Relaxed structures: ZnSiN2

In ZnSiN2, one Zn atom in 9 was replaced by Cu, Ga or In. All runs used one cell of 36 atoms, in which the atoms and the lattice relaxed.

Ga substituting for Zn in ZnSiN2 (P3m1), 1 in 9, spin-polarized, relaxed in PBE (VASP):
{"group": "R3m", "cell": {"a": 9.268, "c": 15.732}, "sites": [["Ga", "3a", 0, 0, 0.895], ["N", "3a", 0, 0, 0.088], ["N", "3a", 0, 0, 0.4234], ["N", "3a", 0, 0, 0.7615], ["N", "9b", 0.109, 0.218, 0.9409], ["N", "9b", 0.1105, 0.2211, 0.2762], ["N", "9b", 0.1109, 0.5555, 0.277], ["N", "18c", 0.0002, 0.3351, 0.7558], ["Si", "9b", 0.1089, 0.5545, 0.3828], ["Si", "9b", 0.1105, 0.2209, 0.382], ["Si", "9b", 0.1105, 0.5553, 0.7154], ["Zn", "3a", 0, 0, 0.2233], ["Zn", "3a", 0, 0, 0.5583], ["Zn", "18c", 0.0033, 0.3342, 0.2238]]}

In substituting for Zn in ZnSiN2 (P3m1), 1 in 9, spin-polarized, relaxed in PBE (VASP):
{"group": "R3m", "cell": {"a": 9.312, "c": 15.917}, "sites": [["In", "3a", 0, 0, 0.5558], ["N", "3a", 0, 0, 0.0899], ["N", "3a", 0, 0, 0.4177], ["N", "3a", 0, 0, 0.7558], ["N", "9b", 0.1014, 0.5507, 0.279], ["N", "9b", 0.1092, 0.5546, 0.9415], ["N", "9b", 0.1106, 0.2213, 0.944], ["N", "18c", 0.0001, 0.3337, 0.0897], ["Si", "9b", 0.1077, 0.5538, 0.0462], ["Si", "9b", 0.1088, 0.5544, 0.3844], ["Si", "9b", 0.1108, 0.2215, 0.0488], ["Zn", "3a", 0, 0, 0.2246], ["Zn", "3a", 0, 0, 0.8921], ["Zn", "18c", 0.0006, 0.3378, 0.5573]]}
